Ti2NbGe6 (C222)

Ti2NbGe6 was derived from Ta2NbGe6 (C222; itself made from TaGe2 by substitution) by replacing Ta by Ti.

Quantum ESPRESSO relaxed the cell in PBE, with GBRV 1.5 ultrasoft PBE pseudopotentials, cutoffs of 50 Ry for the orbitals and 400 Ry for the density, and Gaussian smearing of 0.1 eV. A copy was also relaxed with the machine-learned potential PET-OMat-S.

Computing times, on virtual CPUs of a shared server
Method | k-points | One run
PBE (Quantum ESPRESSO) | 7×7×4 | 3.1 min on 4 CPUs
PET-OMat-S | n/a | under 1 s on 1 CPU
One run is the wall time to compute the 9-atom cell from scratch, at fixed geometry with those k-points, plus any analysis of its bands, orbitals and charges, which differs between methods.

The density of states is a broadened average over interpolated bands, and can be 20% or more from the value at the Fermi level itself.

Property | PBE | PET-OMat-S
Formation energy (eV/atom) | −0.401 | −0.390
Volume per atom (Å³) | 16.21 | 16.27
Bulk modulus (GPa) | n/a | 122
Density of states at E_F (states/eV per atom) | 0.35 | n/a

It has no band gap in PBE, and the states at the Fermi level are mainly Ti d, Ge p and Nb d.

At 0 K, PET-OMat-S finds no imaginary vibration in a supercell of 72 atoms.

The crystal is orthorhombic (C222). Its primitive cell in fractional coordinates:
a, b, c = 4.968, 4.968, 6.819 Å; α, β, γ = 90°, 90°, 119.94°
Ge 0.8331 0.1669 0.5
Ge 0.6708 0.8378 0.8351
Ge 0.1622 0.3292 0.1649
Ge 0.8378 0.6708 0.1649
Ge 0.3292 0.1622 0.8351
Ge 0.1669 0.8331 0.5
Nb 0.5 0.5 0.5
Ti 0 0.5 0.8327
Ti 0.5 0 0.1673